Relaxed structures from a DFT study of Pt on Ge's site in GeTe (R3m)

They can include metastable forms and reference structures, such as a clean host or a free molecule. Learned potentials proposed many of the starting structures, and made any amorphous part.

A periodic cell (Ge24PtTe25, charge +2), relaxed in r2SCAN+rVV10:
50
Lattice="0 0 -10.8076 10.4285 6.0209 -3.6025 0 -12.0418 -3.6025" pbc="T T T"
Ge 8.342 -4.838 -14.437
Ge 10.367 -1.185 -14.419
Te 0.035 -9.811 -13.165
Te 8.501 4.905 -13.09
Te 2.104 -6.064 -12.976
Te 6.311 1.232 -12.972
Te 6.289 -6.019 -12.92
Te 4.24 -2.418 -12.909
Te 8.368 -2.402 -12.898
Ge 2.037 -3.647 -10.875
Ge 6.12 -3.554 -10.891
Ge 4.156 0.013 -10.895
Ge 8.294 0.004 -10.874
Ge 4.142 -7.273 -10.835
Ge 10.387 -3.616 -10.844
Ge 6.267 3.614 -10.802
Ge 10.413 3.624 -10.834
Te 1.954 -1.094 -9.563
Te 0.021 -4.835 -9.351
Te 6.229 -1.173 -9.374
Te 2.112 -8.436 -9.293
Te 4.192 -4.765 -9.33
Te 4.221 2.432 -9.321
Te 8.362 2.43 -9.315
Te 8.479 -4.878 -9.23
Ge 6.235 -5.998 -7.29
Ge 8.291 -2.444 -7.272
Ge 10.415 1.055 -7.283
Ge 8.307 4.795 -7.291
Ge 2.083 -6.005 -7.222
Ge 4.164 -2.476 -7.214
Ge 2.086 1.198 -7.199
Ge 6.207 1.193 -7.236
Te 4.229 -7.195 -5.767
Te 0.029 -7.168 -5.704
Te 2.107 -3.599 -5.696
Te 6.254 -3.594 -5.747
Te 0.019 0.011 -5.698
Te 4.185 0.023 -5.687
Te 8.399 -0.012 -5.731
Te 6.262 3.61 -5.716
Pt 10.417 6.009 -3.946
Ge 2.096 -8.453 -3.69
Ge 4.155 -4.868 -3.672
Ge 4.213 2.43 -3.736
Ge 8.353 2.368 -3.687
Ge 2.06 -1.241 -3.641
Ge 6.275 -1.222 -3.617
Te 2.01 1.158 -2.125
Te 0.013 -2.264 -2.03

A periodic cell (Ge24PtTe25), relaxed in r2SCAN+rVV10:
50
Lattice="0 0 -10.8076 10.4285 6.0209 -3.6025 0 -12.0418 -3.6025" pbc="T T T"
Te 8.534 -7.109 -16.702
Ge 10.39 -1.289 -14.564
Ge 8.348 -4.861 -14.481
Te 2.104 -5.985 -12.964
Te 8.378 -2.432 -12.981
Te 6.33 1.249 -12.986
Te 0.007 -9.552 -12.93
Te 6.276 -6.026 -12.942
Te 4.255 -2.415 -12.923
Ge 2.064 -10.838 -10.852
Ge 4.113 -7.255 -10.868
Ge 2.045 -3.601 -10.856
Ge 4.149 -0.012 -10.886
Ge 8.351 -0.028 -10.904
Ge 10.409 3.549 -10.929
Ge 6.219 -3.607 -10.842
Ge 6.25 3.605 -10.833
Te 1.967 -1.072 -9.517
Te 4.187 -4.778 -9.362
Te 6.257 -1.184 -9.383
Te 8.359 2.386 -9.376
Te 2.086 -8.435 -9.321
Te 6.242 -8.426 -9.327
Te 0.036 -4.797 -9.346
Te 4.205 2.421 -9.337
Te 8.514 -4.923 -9.21
Ge 2.072 -6.043 -7.27
Ge 6.256 -5.992 -7.271
Ge 6.201 1.19 -7.262
Ge 10.421 1.212 -7.282
Ge 8.45 4.833 -7.319
Ge 0.002 -9.659 -7.222
Ge 4.145 -2.457 -7.239
Ge 8.34 -2.371 -7.218
Te 0.044 -7.236 -5.753
Te 4.231 -7.217 -5.789
Te 6.258 -3.568 -5.752
Te 2.088 -3.616 -5.735
Te 0.007 -0.025 -5.738
Te 4.173 0.01 -5.731
Te 8.369 0.029 -5.736
Pt 0.013 -11.957 -3.832
Ge 4.39 2.52 -3.844
Ge 4.177 -4.837 -3.672
Ge 6.293 -1.197 -3.661
Ge 8.397 2.411 -3.656
Ge 2.025 -8.395 -3.622
Ge 2.071 -1.231 -3.623
Te 0.022 -2.44 -2.168
Te 1.889 1.068 -1.942

A periodic cell (Ge24PtTe25, atomic moments summing to 1.3 μB), relaxed in r2SCAN+rVV10:
50
Lattice="0 0 -10.8076 10.4285 6.0209 -3.6025 0 -12.0418 -3.6025" pbc="T T T"
Ge 8.316 -4.859 -14.477
Ge 10.381 -1.241 -14.486
Te 0.028 -9.709 -13.062
Te 8.478 4.891 -13.09
Te 2.096 -6.021 -12.966
Te 8.352 -2.428 -12.953
Te 6.29 1.23 -12.973
Te 6.257 -6.024 -12.941
Te 4.212 -2.413 -12.931
Ge 4.134 -7.267 -10.856
Ge 4.165 -0.032 -10.866
Ge 8.334 -0.008 -10.865
Ge 10.381 3.609 -10.875
Ge 2.084 -3.629 -10.845
Ge 6.252 -3.632 -10.824
Ge 10.423 -3.611 -10.83
Ge 6.248 3.605 -10.828
Te 2.039 -1.152 -9.461
Te 0.025 -4.845 -9.364
Te 6.263 -1.2 -9.36
Te 2.083 -8.451 -9.333
Te 4.196 -4.807 -9.335
Te 8.431 -4.841 -9.266
Te 4.189 2.413 -9.341
Te 8.342 2.408 -9.338
Te 10.418 6.012 -9.331
Ge 4.122 -2.436 -7.284
Ge 6.208 1.185 -7.255
Ge 8.41 4.856 -7.274
Ge 2.071 -6.014 -7.246
Ge 6.242 -6.008 -7.248
Ge 8.332 -2.409 -7.24
Ge 2.071 1.189 -7.242
Ge 10.412 1.206 -7.221
Te 4.212 -7.214 -5.769
Te 2.077 -3.601 -5.75
Te 6.249 -3.581 -5.76
Te 0.021 -7.194 -5.724
Te 4.158 0.001 -5.728
Te 8.366 0.015 -5.734
Te 6.237 3.597 -5.715
Ge 4.321 2.49 -3.785
Ge 2.059 -8.427 -3.66
Ge 4.162 -4.828 -3.668
Ge 2.085 -1.213 -3.625
Ge 6.258 -1.228 -3.641
Ge 8.349 2.382 -3.648
Te 0.024 -2.321 -2.062
Te 1.92 1.107 -2.004
Pt 0.019 0.006 -0.227

A periodic cell (Ge24PtTe25, charge -2), relaxed in r2SCAN+rVV10:
50
Lattice="0 0 -10.8076 10.4285 6.0209 -3.6025 0 -12.0418 -3.6025" pbc="T T T"
Te 8.297 -7.249 -16.515
Ge 8.407 -4.944 -14.532
Ge 10.36 -1.221 -14.516
Te 0.027 -9.408 -13.066
Te 2.149 -6.005 -12.998
Te 4.204 -2.4 -12.978
Te 6.279 1.229 -12.971
Te 6.259 -6.044 -12.876
Te 8.376 -2.356 -12.932
Ge 2.023 -3.631 -10.982
Ge 4.196 -0.002 -10.977
Ge 8.292 -0.043 -10.965
Ge 4.178 -7.27 -10.933
Ge 6.285 -3.694 -10.852
Ge 10.375 -3.59 -10.884
Ge 6.258 3.612 -10.87
Ge 10.352 3.734 -10.93
Te 2.3 -1.298 -9.469
Te 6.3 -1.158 -9.392
Te 2.075 -8.39 -9.309
Te 4.217 -4.837 -9.336
Te 8.364 -4.782 -9.305
Te 0.061 -4.741 -9.348
Te 4.165 2.403 -9.326
Te 8.323 2.423 -9.273
Te 0.005 -12.037 -9.145
Pt 0.16 0.085 -8.774
Ge 8.298 -2.453 -7.376
Ge 2.067 -6.075 -7.332
Ge 6.207 -6 -7.318
Ge 4.126 -2.457 -7.316
Ge 6.226 1.23 -7.332
Ge 10.373 1.271 -7.252
Ge 8.256 4.766 -7.347
Ge 1.954 1.127 -7.221
Te 0.027 -7.199 -5.767
Te 4.204 -7.219 -5.768
Te 2.151 -3.607 -5.733
Te 6.356 -3.596 -5.743
Te 4.199 -0.027 -5.708
Te 8.348 0.056 -5.731
Te 6.287 3.629 -5.719
Ge 2.097 -8.412 -3.768
Ge 4.11 -4.843 -3.767
Ge 4.054 2.339 -3.756
Ge 2.075 -1.26 -3.683
Ge 6.2 -1.193 -3.728
Ge 8.335 2.355 -3.713
Te 0.038 -2.405 -2.102
Te 2.07 1.196 -2.137

A periodic cell (Ge24PtTe25, charge -4), relaxed in r2SCAN+rVV10:
50
Lattice="0 0 -10.8076 10.4285 6.0209 -3.6025 0 -12.0418 -3.6025" pbc="T T T"
Ge 8.723 -5.054 -14.552
Ge 10.356 -1.203 -14.474
Te 0.056 -9.332 -13.098
Te 2.155 -6.007 -12.998
Te 4.208 -2.422 -12.959
Te 8.371 -2.382 -12.906
Te 6.262 1.225 -12.929
Te 8.267 4.774 -12.933
Te 6.228 -6.092 -12.802
Te 10.254 -6.119 -12.439
Ge 4.285 -7.205 -11.059
Ge 4.231 -0.023 -11.066
Ge 1.995 -3.651 -10.989
Ge 8.283 -0.055 -11.018
Ge 6.227 3.596 -11
Ge 10.413 4.061 -10.951
Ge 6.29 -3.744 -10.866
Ge 10.409 -3.571 -10.914
Te 2.377 -1.309 -9.495
Te 6.305 -1.146 -9.395
Te 4.19 -4.861 -9.328
Te 0.039 -4.717 -9.305
Te 4.117 2.375 -9.346
Te 2.018 -8.453 -9.25
Te 6.179 -8.471 -9.195
Te 8.296 -4.809 -9.238
Te 8.268 2.421 -9.202
Pt 0.34 0.195 -8.659
Ge 2.17 1.25 -7.453
Ge 6.337 1.292 -7.452
Ge 2.012 -6.095 -7.395
Ge 6.187 -6.075 -7.396
Ge 8.265 -2.469 -7.385
Ge 4.138 -2.472 -7.273
Ge 10.332 1.299 -7.267
Ge 8.281 4.781 -7.312
Te 0.007 -7.186 -5.749
Te 4.19 -7.232 -5.725
Te 2.124 -3.601 -5.707
Te 6.362 -3.631 -5.701
Te 8.316 0.041 -5.723
Te 4.119 -0.049 -5.645
Te 10.409 3.566 -5.635
Ge 2.099 -8.369 -3.861
Ge 4.091 -4.845 -3.817
Ge 6.158 -1.233 -3.791
Ge 4.045 2.335 -3.758
Ge 8.26 2.377 -3.795
Ge 2.109 -1.241 -3.712
Te 2.049 1.183 -2.062

A periodic cell (Ge24PtTe25, charge -3, atomic moments summing to 0.6 μB), relaxed in r2SCAN+rVV10:
50
Lattice="0 0 -10.8076 10.4285 6.0209 -3.6025 0 -12.0418 -3.6025" pbc="T T T"
Te 8.278 -7.261 -16.496
Ge 8.546 -4.997 -14.563
Ge 10.353 -1.216 -14.493
Te 0.029 -9.374 -13.075
Te 2.151 -6.008 -12.997
Te 4.203 -2.407 -12.961
Te 8.368 -2.37 -12.918
Te 6.271 1.225 -12.946
Te 6.237 -6.072 -12.831
Te 10.347 -6.066 -12.602
Ge 4.257 -7.239 -11.006
Ge 1.998 -3.634 -10.995
Ge 4.215 -0.015 -11.035
Ge 8.283 -0.05 -10.998
Ge 10.375 3.879 -10.962
Ge 6.29 -3.717 -10.851
Ge 10.411 -3.575 -10.914
Ge 6.244 3.602 -10.906
Te 2.33 -1.309 -9.474
Te 6.298 -1.152 -9.394
Te 2.051 -8.42 -9.277
Te 4.209 -4.85 -9.317
Te 8.333 -4.793 -9.268
Te 0.048 -4.728 -9.326
Te 4.107 2.369 -9.288
Te 8.289 2.417 -9.227
Pt 0.232 0.132 -8.706
Ge 2.046 -6.091 -7.357
Ge 6.194 -6.025 -7.377
Ge 8.28 -2.475 -7.393
Ge 6.292 1.281 -7.402
Ge 8.297 4.79 -7.362
Ge 4.128 -2.466 -7.291
Ge 2.052 1.186 -7.338
Ge 10.355 1.285 -7.25
Te 0.018 -7.197 -5.753
Te 2.066 -10.847 -5.707
Te 4.195 -7.226 -5.739
Te 2.136 -3.606 -5.717
Te 6.362 -3.618 -5.722
Te 4.158 -0.034 -5.675
Te 8.332 0.052 -5.714
Te 6.246 3.605 -5.657
Ge 2.093 -8.385 -3.825
Ge 4.098 -4.847 -3.798
Ge 6.174 -1.205 -3.756
Ge 4.06 2.343 -3.768
Ge 8.311 2.356 -3.777
Ge 2.107 -1.235 -3.712
Te 0.015 -2.426 -2.067

A periodic cell (Ge24PtTe25, charge -1, atomic moments summing to 0.6 μB), relaxed in r2SCAN+rVV10:
50
Lattice="0 0 -10.8076 10.4285 6.0209 -3.6025 0 -12.0418 -3.6025" pbc="T T T"
Ge 10.389 -1.297 -14.569
Ge 8.312 -4.858 -14.514
Te 8.515 4.914 -13.102
Te 0.019 -9.607 -12.963
Te 2.099 -5.984 -12.964
Te 6.26 -6.019 -12.952
Te 8.362 -2.439 -12.988
Te 6.293 1.236 -12.984
Te 4.223 -2.404 -12.941
Ge 2.048 -10.857 -10.866
Ge 4.119 -7.258 -10.869
Ge 4.166 -0.049 -10.863
Ge 8.354 -0.023 -10.891
Ge 10.382 3.566 -10.935
Ge 6.303 -3.676 -10.824
Ge 2.085 -3.61 -10.836
Ge 6.245 3.599 -10.844
Te 0.037 -4.817 -9.357
Te 6.291 -1.219 -9.367
Te 2.062 -1.146 -9.428
Te 8.353 2.39 -9.363
Te 10.416 6.003 -9.357
Te 2.077 -8.44 -9.342
Te 4.208 -4.815 -9.346
Te 4.194 2.416 -9.349
Te 8.458 -4.873 -9.234
Ge 2.068 -6.029 -7.282
Ge 6.253 -6.004 -7.253
Ge 4.091 -2.415 -7.32
Ge 6.202 1.171 -7.271
Ge 10.41 1.248 -7.255
Ge 8.433 4.853 -7.286
Ge 0 -9.662 -7.224
Ge 8.34 -2.392 -7.229
Te 0.036 -7.223 -5.751
Te 4.215 -7.222 -5.781
Te 2.072 -3.601 -5.769
Te 6.257 -3.574 -5.765
Te 4.157 -0.001 -5.744
Te 8.358 0.029 -5.744
Te 6.242 3.6 -5.721
Pt 0.046 -11.987 -3.765
Ge 4.35 2.509 -3.819
Ge 4.168 -4.814 -3.678
Ge 6.267 -1.218 -3.675
Ge 2.029 -8.406 -3.634
Ge 2.073 -1.22 -3.619
Ge 8.367 2.4 -3.646
Te 0.02 -2.383 -2.099
Te 1.886 1.073 -1.929

A periodic cell (Ge24PtTe25, charge +1, atomic moments summing to 0.7 μB), relaxed in r2SCAN+rVV10:
50
Lattice="0 0 -10.8076 10.4285 6.0209 -3.6025 0 -12.0418 -3.6025" pbc="T T T"
Ge 8.345 -4.858 -14.465
Ge 10.374 -1.25 -14.499
Te 8.52 4.918 -13.095
Te 0.024 -9.665 -13.044
Te 2.111 -6.013 -12.98
Te 8.374 -2.429 -12.954
Te 6.331 1.242 -12.988
Te 6.283 -6.031 -12.94
Te 4.254 -2.417 -12.922
Ge 4.123 -7.261 -10.862
Ge 2.048 -3.623 -10.866
Ge 6.162 -3.571 -10.874
Ge 4.152 0.002 -10.89
Ge 8.329 -0.013 -10.886
Ge 10.413 3.585 -10.88
Ge 10.415 -3.613 -10.827
Ge 6.26 3.607 -10.824
Te 1.965 -1.088 -9.536
Te 0.035 -4.838 -9.365
Te 4.186 -4.772 -9.359
Te 6.238 -1.178 -9.383
Te 8.359 2.396 -9.356
Te 2.097 -8.446 -9.321
Te 6.244 -8.43 -9.329
Te 4.208 2.426 -9.335
Te 8.49 -4.893 -9.233
Ge 6.254 -5.986 -7.279
Ge 6.201 1.193 -7.255
Ge 8.419 4.849 -7.317
Ge 2.084 -6.026 -7.248
Ge 4.166 -2.461 -7.228
Ge 8.33 -2.386 -7.241
Ge 2.09 1.202 -7.231
Ge 10.427 1.192 -7.249
Te 4.243 -7.202 -5.782
Te 6.266 -3.58 -5.751
Te 0.041 -7.204 -5.737
Te 2.101 -3.618 -5.726
Te 0.013 -0.021 -5.725
Te 4.181 0.012 -5.713
Te 8.389 0.019 -5.735
Pt 0.004 -12.003 -3.896
Ge 4.373 2.515 -3.828
Ge 2.056 -8.41 -3.66
Ge 4.178 -4.842 -3.681
Ge 8.383 2.393 -3.664
Ge 2.07 -1.221 -3.632
Ge 6.286 -1.209 -3.644
Te 0.025 -2.371 -2.12
Te 1.917 1.098 -2.002

A periodic cell (Ge24PtTe25, charge -1, atomic moments summing to 0.7 μB), relaxed in r2SCAN+rVV10:
50
Lattice="0 0 -10.8076 10.4285 6.0209 -3.6025 0 -12.0418 -3.6025" pbc="T T T"
Te 8.384 -7.199 -16.531
Ge 8.34 -4.91 -14.497
Ge 10.355 -1.243 -14.52
Te 0.006 -9.403 -13.068
Te 2.141 -6.012 -12.996
Te 4.198 -2.407 -12.996
Te 6.273 1.239 -12.98
Te 6.246 -6.043 -12.88
Te 8.36 -2.382 -12.943
Ge 2.023 -3.664 -10.98
Ge 4.171 -0.002 -10.968
Ge 4.166 -7.249 -10.939
Ge 6.291 -3.693 -10.862
Ge 10.365 -3.586 -10.884
Ge 8.284 -0.025 -10.934
Ge 6.291 3.631 -10.908
Ge 10.345 3.662 -10.898
Te 2.291 -1.319 -9.467
Te 4.216 -4.868 -9.353
Te 0.058 -4.756 -9.357
Te 6.292 -1.159 -9.392
Te 4.153 2.393 -9.395
Te 2.057 -8.373 -9.333
Te 8.358 -4.779 -9.325
Te 8.319 2.41 -9.28
Pt 0.278 0.155 -8.654
Ge 8.271 -2.439 -7.374
Ge 2.057 -6.057 -7.319
Ge 6.228 -6.014 -7.306
Ge 4.101 -2.453 -7.318
Ge 6.24 1.211 -7.336
Ge 10.373 1.274 -7.259
Ge 8.262 4.768 -7.326
Ge 2.047 1.182 -7.175
Te 0.017 -7.2 -5.787
Te 4.211 -7.227 -5.774
Te 6.34 -3.592 -5.753
Te 2.054 -10.854 -5.725
Te 2.116 -3.609 -5.741
Te 4.207 -0.053 -5.732
Te 8.32 0.067 -5.747
Te 6.298 3.637 -5.747
Te 0.019 0.012 -5.608
Ge 2.087 -8.432 -3.761
Ge 4.121 -4.857 -3.729
Ge 2.074 -1.269 -3.682
Ge 6.211 -1.214 -3.717
Ge 4.053 2.34 -3.689
Ge 8.334 2.381 -3.702
Te 0.039 -2.412 -2.124

A periodic cell (Ge24PtTe25, charge -2), relaxed in r2SCAN+rVV10:
50
Lattice="0 0 -10.8076 10.4285 6.0209 -3.6025 0 -12.0418 -3.6025" pbc="T T T"
Ge 8.278 -4.936 -14.59
Ge 10.337 -1.259 -14.601
Te 0.025 -9.443 -13.035
Te 2.177 -6.003 -12.961
Te 4.202 -9.615 -12.873
Te 4.255 -2.385 -12.924
Te 8.417 -2.357 -12.906
Te 6.32 1.251 -12.941
Te 8.312 4.797 -12.863
Te 6.278 -6.039 -12.822
Ge 4.163 -7.285 -11.021
Ge 1.955 -3.646 -11.034
Ge 8.236 -0.07 -11.027
Ge 4.118 -0.034 -11.013
Ge 6.297 3.635 -10.995
Ge 10.294 3.614 -10.989
Ge 6.282 -3.725 -10.854
Ge 10.356 -3.566 -10.941
Te 2.26 -1.278 -9.433
Te 6.316 -1.136 -9.358
Te 2.12 -8.362 -9.26
Te 4.249 -4.807 -9.283
Te 8.405 -4.75 -9.286
Te 0.076 -4.749 -9.34
Te 8.337 2.433 -9.219
Pt 0.166 0.095 -8.335
Ge 4.037 -9.71 -7.372
Ge 2.011 -6.079 -7.365
Ge 6.139 -6.031 -7.41
Ge 4.077 -2.454 -7.397
Ge 8.254 -2.504 -7.433
Ge 6.199 1.228 -7.417
Ge 8.231 4.75 -7.424
Ge 2.147 1.238 -7.263
Ge 10.344 1.278 -7.251
Te 0.059 -7.166 -5.731
Te 4.245 -7.188 -5.732
Te 2.168 -3.573 -5.7
Te 6.358 -3.581 -5.739
Te 4.244 -0.004 -5.654
Te 8.389 0.064 -5.681
Te 6.313 3.645 -5.703
Te 0.075 0.039 -5.5
Ge 2.03 -8.457 -3.809
Ge 4.059 -4.867 -3.819
Ge 6.168 -1.244 -3.758
Ge 8.273 2.307 -3.805
Ge 2.093 -1.292 -3.729
Te 0.091 -2.391 -2.08
Te 2.106 1.217 -2.097

A periodic cell (Ge24PtTe25, charge -2), relaxed in r2SCAN+rVV10:
50
Lattice="0 0 -10.8076 10.4285 6.0209 -3.6025 0 -12.0418 -3.6025" pbc="T T T"
Ge 8.511 -4.832 -14.685
Te 2.114 -6.093 -12.789
Te 6.296 -6.116 -12.829
Te 4.144 -2.46 -12.793
Te 8.419 -2.441 -12.826
Te 0.085 -9.687 -12.738
Te 6.262 1.179 -12.728
Te 8.424 4.744 -12.749
Ge 6.541 -3.702 -11.177
Ge 0.195 -7.375 -11.107
Ge 4.34 -7.323 -11.111
Ge 2.289 -3.638 -11.098
Ge 4.398 -0.053 -11.109
Ge 8.582 -0.031 -11.146
Ge 6.499 3.607 -11.089
Te 8.473 -4.966 -9.638
Te 2.192 -8.458 -9.262
Te 4.179 -4.882 -9.284
Te 6.282 -1.256 -9.286
Te 8.387 2.254 -9.251
Te 0.048 -4.868 -9.178
Te 4.189 2.318 -9.185
Te 2.157 -1.304 -9.141
Ge 4.341 -2.45 -7.715
Ge 2.261 -6.057 -7.599
Pt 7.206 -4.182 -7.563
Ge 6.44 1.185 -7.565
Ge 0.263 -2.433 -7.468
Ge 8.461 4.59 -7.51
Ge 0.211 -9.651 -7.434
Ge 8.75 -2.313 -7.363
Ge 2.268 1.125 -7.444
Ge 6.337 -6.423 -7.285
Te 6.348 3.546 -5.672
Te 0.067 -7.325 -5.638
Te 0.075 -0.092 -5.59
Te 4.22 -0.064 -5.569
Te 4.178 -7.301 -5.536
Te 2.124 -3.69 -5.539
Te 8.343 -0.054 -5.543
Te 6.281 -3.582 -5.208
Ge 8.578 2.419 -3.983
Ge 2.262 -8.475 -3.852
Ge 2.273 -1.207 -3.939
Ge 4.278 -4.938 -3.795
Ge 0.211 -4.739 -3.827
Ge 6.453 -1.113 -3.792
Ge 4.107 2.198 -3.742
Te 2.1 1.157 -2.058
Te 0.014 -2.485 -2.03

A periodic cell (Ge24PtTe25, charge -3, atomic moments summing to 0.5 μB), relaxed in r2SCAN+rVV10:
50
Lattice="0 0 -10.8076 10.4285 6.0209 -3.6025 0 -12.0418 -3.6025" pbc="T T T"
Ge 8.284 -4.925 -14.562
Ge 10.414 -1.257 -14.63
Te 0.031 -9.491 -13.012
Te 2.147 -6.036 -12.901
Te 4.228 -2.428 -12.902
Te 8.411 -2.378 -12.871
Te 6.31 1.206 -12.925
Te 8.284 4.755 -12.86
Te 6.255 -6.067 -12.811
Ge 8.31 -0.082 -11.055
Ge 4.19 -7.282 -10.993
Ge 1.994 -3.651 -11.031
Ge 4.166 -0.057 -10.987
Ge 10.33 3.574 -10.961
Ge 6.32 -3.691 -10.866
Ge 10.404 -3.563 -10.932
Ge 6.282 3.6 -10.922
Te 2.242 -1.288 -9.414
Te 0.046 -4.799 -9.298
Te 4.228 -4.833 -9.283
Te 8.38 -4.783 -9.277
Te 6.298 -1.182 -9.293
Te 4.191 2.396 -9.266
Te 2.099 -8.381 -9.234
Te 8.325 2.391 -9.213
Pt 0.095 0.034 -8.331
Ge 6.183 -6.013 -7.397
Ge 8.282 -2.513 -7.422
Ge 4.141 -2.429 -7.441
Ge 6.235 1.199 -7.38
Ge 8.237 4.729 -7.391
Ge 2.048 -6.072 -7.343
Ge 10.419 1.261 -7.269
Ge 2.104 1.191 -7.205
Te 0.033 -7.206 -5.699
Te 4.223 -7.218 -5.721
Te 2.171 -3.611 -5.661
Te 6.317 -3.624 -5.692
Te 8.374 0.021 -5.678
Te 6.308 3.617 -5.7
Te 4.241 -0.051 -5.63
Te 0.071 0.01 -5.504
Ge 2.062 -8.452 -3.784
Ge 4.098 -4.855 -3.846
Ge 8.336 2.293 -3.795
Ge 2.136 -1.302 -3.724
Ge 6.218 -1.252 -3.742
Ge 4.061 2.315 -3.741
Te 0.066 -2.429 -2.072
Te 2.107 1.188 -2.09

A periodic cell (Ge24PtTe25, charge -3, atomic moments summing to 0.5 μB), relaxed in r2SCAN+rVV10:
50
Lattice="0 0 -10.8076 10.4285 6.0209 -3.6025 0 -12.0418 -3.6025" pbc="T T T"
Te 8.316 -7.225 -16.493
Te 10.366 -3.634 -16.43
Ge 6.408 -8.305 -14.665
Ge 10.317 -1.364 -14.687
Ge 8.303 -4.852 -14.572
Pt 2.34 -10.49 -14.235
Te 4.089 -2.423 -12.954
Te 10.35 -6.063 -12.938
Te 2.072 -6.003 -12.852
Te 6.217 -6.01 -12.915
Te 8.249 -2.425 -12.931
Te 6.181 1.172 -12.902
Te 10.36 1.186 -12.892
Ge 2.102 -10.801 -10.997
Ge 8.298 -7.233 -10.959
Ge 10.228 -3.628 -10.993
Ge 4.199 -0.107 -10.993
Ge 8.282 -0.018 -10.957
Ge 4.096 -7.283 -10.873
Ge 1.995 -3.617 -10.86
Ge 6.266 -3.633 -10.868
Ge 10.349 3.552 -10.949
Te 10.365 -1.246 -9.377
Te 2.035 -8.432 -9.312
Te 6.249 -8.424 -9.275
Te 4.137 -4.798 -9.255
Te 8.292 -4.829 -9.309
Te 2.081 -1.226 -9.297
Te 8.332 2.388 -9.343
Te 6.269 -1.218 -9.222
Te 4.294 2.455 -9.038
Ge 4.03 -2.417 -7.49
Ge 4.042 -9.695 -7.36
Ge 2.02 -6.012 -7.369
Ge 6.203 -6.036 -7.317
Ge 10.412 1.24 -7.299
Ge 8.268 -2.459 -7.226
Ge 6.149 1.151 -7.218
Te 1.891 -10.939 -5.966
Te 4.129 -7.248 -5.739
Te 2.022 -3.671 -5.709
Te 6.201 -3.643 -5.699
Te 4.136 -0.043 -5.696
Te 10.377 3.572 -5.708
Te 8.329 -0.03 -5.635
Ge 2.057 -8.136 -3.966
Ge 1.956 -1.379 -3.754
Ge 6.224 -1.21 -3.769
Ge 4.115 -4.807 -3.695
Ge 8.237 2.369 -3.645

A periodic cell (Ge49PtTe50), relaxed in r2SCAN+rVV10:
100
Lattice="10.4285 -6.0209 -7.205 0 12.0418 -7.205 10.4285 6.0209 7.205" pbc="T T T"
Ge 10.443 3.583 -10.885
Ge 8.365 7.161 -10.871
Ge 12.521 7.16 -10.865
Te 10.452 -1.152 -9.364
Te 8.358 2.47 -9.379
Te 12.532 2.471 -9.385
Te 6.27 6.072 -9.377
Te 10.429 6.061 -9.372
Te 14.606 6.073 -9.376
Te 4.19 9.704 -9.387
Te 8.363 9.672 -9.409
Te 12.52 9.663 -9.414
Te 16.701 9.687 -9.386
Ge 10.452 1.167 -7.252
Ge 6.252 8.384 -7.271
Ge 14.658 8.386 -7.254
Ge 8.38 11.958 -7.263
Ge 12.542 11.966 -7.259
Ge 8.392 -2.397 -7.184
Ge 12.501 -2.404 -7.187
Ge 8.406 4.797 -7.231
Ge 12.57 4.78 -7.229
Ge 10.468 8.382 -7.248
Ge 16.713 12.002 -7.249
Te 1.928 10.996 -5.938
Te 18.958 11.001 -5.906
Te 8.346 0.099 -5.761
Te 12.542 0.095 -5.759
Te 10.457 3.681 -5.762
Te 4.139 7.32 -5.808
Te 8.35 7.275 -5.789
Te 12.559 7.275 -5.778
Te 16.749 7.315 -5.79
Te 10.452 10.849 -5.794
Te 6.246 10.884 -5.784
Te 14.651 10.888 -5.768
Te 10.44 -3.466 -5.699
Te 6.196 3.664 -5.726
Te 14.679 3.666 -5.734
Ge 10.446 -1.314 -3.751
Ge 6.289 -1.26 -3.658
Ge 14.621 -1.276 -3.651
Ge 4.37 2.462 -3.71
Ge 6.263 13.199 -3.656
Ge 10.447 13.231 -3.673
Ge 14.631 13.203 -3.653
Ge 8.428 2.395 -3.608
Ge 12.531 2.384 -3.6
Ge 16.695 2.364 -3.571
Ge 2.1 5.975 -3.64
Ge 6.291 6.024 -3.629
Ge 10.453 6.02 -3.639
Ge 14.63 5.995 -3.622
Ge 18.819 5.973 -3.633
Ge 4.185 9.61 -3.648
Ge 8.359 9.64 -3.641
Ge 12.537 9.629 -3.633
Ge 16.711 9.602 -3.641
Te 6.298 1.292 -2.18
Te 4.203 4.882 -2.173
Te 8.361 4.922 -2.164
Te 12.538 4.915 -2.158
Te 16.713 4.868 -2.157
Te 6.254 8.521 -2.167
Te 10.443 8.525 -2.169
Te 14.634 8.507 -2.158
Te 8.349 12.113 -2.189
Te 12.534 12.113 -2.186
Te 10.437 15.635 -2.23
Te 10.462 1.294 -2.129
Te 14.627 1.266 -2.146
Te 1.838 1.102 -1.958
Te 18.989 1.12 -2.015
Ge 4.19 -0.032 -0.075
Ge 10.453 3.508 -0.085
Ge 12.501 14.456 -0.069
Ge 6.274 3.575 -0.032
Ge 14.621 3.57 -0.035
Ge 4.221 7.203 -0.03
Ge 8.375 7.189 -0.02
Ge 12.513 7.184 -0.022
Ge 16.665 7.19 -0.037
Ge 6.323 10.813 -0.035
Ge 10.445 10.807 -0.045
Ge 14.562 10.812 -0.04
Ge 8.405 14.458 -0.047
Te 8.361 2.438 1.412
Te 12.528 2.437 1.415
Te 4.185 2.48 1.438
Te 16.702 2.482 1.44
Te 10.437 6.079 1.45
Te 14.589 6.083 1.448
Te 12.494 9.696 1.447
Te 10.449 13.325 1.431
Te 6.289 6.09 1.453
Te 8.377 9.696 1.454
Ge 8.382 4.728 3.527
Ge 12.502 4.754 3.552
Ge 10.452 8.338 3.567
Pt 10.435 6.146 7.002
